Relaxed structures: V

Biaxial strain was applied to pure V in the (110) plane. Positive strain is tensile. The atoms and the rest of the lattice relaxed, so that the only stress is the imposed one.

V (Im-3m), relaxed in optB88-vdW (CP2K):
{"group": "Im-3m", "cell": {"a": 2.989}, "sites": [["V", "2a", 0, 0, 0]]}

V (Im-3m), -0.75% biaxial strain in the (110) plane, relaxed in PBEsol (our DFT code):
{"group": "Fmmm", "cell": {"a": 2.936, "b": 4.152, "c": 4.227}, "sites": [["V", "4a", 0, 0, 0]]}

V (Im-3m), -0.75% biaxial strain in the (110) plane, relaxed in PBE (VASP):
{"group": "Fmmm", "cell": {"a": 2.975, "b": 4.207, "c": 4.284}, "sites": [["V", "4a", 0, 0, 0]]}

V (Im-3m), -0.75% biaxial strain in the (110) plane, relaxed in r2SCAN (our DFT code):
{"group": "Fmmm", "cell": {"a": 2.959, "b": 4.185, "c": 4.267}, "sites": [["V", "4a", 0, 0, 0]]}

V (Im-3m), -0.75% biaxial strain in the (110) plane, relaxed in optB88-vdW (CP2K):
{"group": "Fmmm", "cell": {"a": 2.966, "b": 4.195, "c": 4.277}, "sites": [["V", "4a", 0, 0, 0]]}

V (Im-3m), +0.75% biaxial strain in the (110) plane, relaxed in PBEsol (our DFT code):
{"group": "Fmmm", "cell": {"a": 2.98, "b": 4.139, "c": 4.215}, "sites": [["V", "4a", 0, 0, 0]]}

V (Im-3m), +0.75% biaxial strain in the (110) plane, relaxed in PBE (VASP):
{"group": "Fmmm", "cell": {"a": 3.02, "b": 4.195, "c": 4.271}, "sites": [["V", "4a", 0, 0, 0]]}

V (Im-3m), +0.75% biaxial strain in the (110) plane, relaxed in r2SCAN (our DFT code):
{"group": "Fmmm", "cell": {"a": 3.004, "b": 4.168, "c": 4.248}, "sites": [["V", "4a", 0, 0, 0]]}

V (Im-3m), +0.75% biaxial strain in the (110) plane, relaxed in optB88-vdW (CP2K):
{"group": "Fmmm", "cell": {"a": 3.011, "b": 4.177, "c": 4.258}, "sites": [["V", "4a", 0, 0, 0]]}

V (Im-3m), +1.5% biaxial strain in the (110) plane, relaxed in PBE (VASP):
{"group": "Fmmm", "cell": {"a": 3.042, "b": 4.15, "c": 4.303}, "sites": [["V", "4a", 0, 0, 0]]}

V (Im-3m), +1.5% biaxial strain in the (110) plane, relaxed in optB88-vdW (CP2K):
{"group": "Fmmm", "cell": {"a": 3.033, "b": 4.122, "c": 4.29}, "sites": [["V", "4a", 0, 0, 0]]}

V (Im-3m), +1.5% biaxial strain in the (110) plane, other dimensions held, relaxed in PBE (VASP):
{"group": "Fmmm", "cell": {"a": 3.042, "b": 4.239, "c": 4.303}, "sites": [["V", "4a", 0, 0, 0]]}

V (Im-3m), +1.5% biaxial strain in the (110) plane, other dimensions held, relaxed in optB88-vdW (CP2K):
{"group": "Fmmm", "cell": {"a": 3.033, "b": 4.227, "c": 4.29}, "sites": [["V", "4a", 0, 0, 0]]}
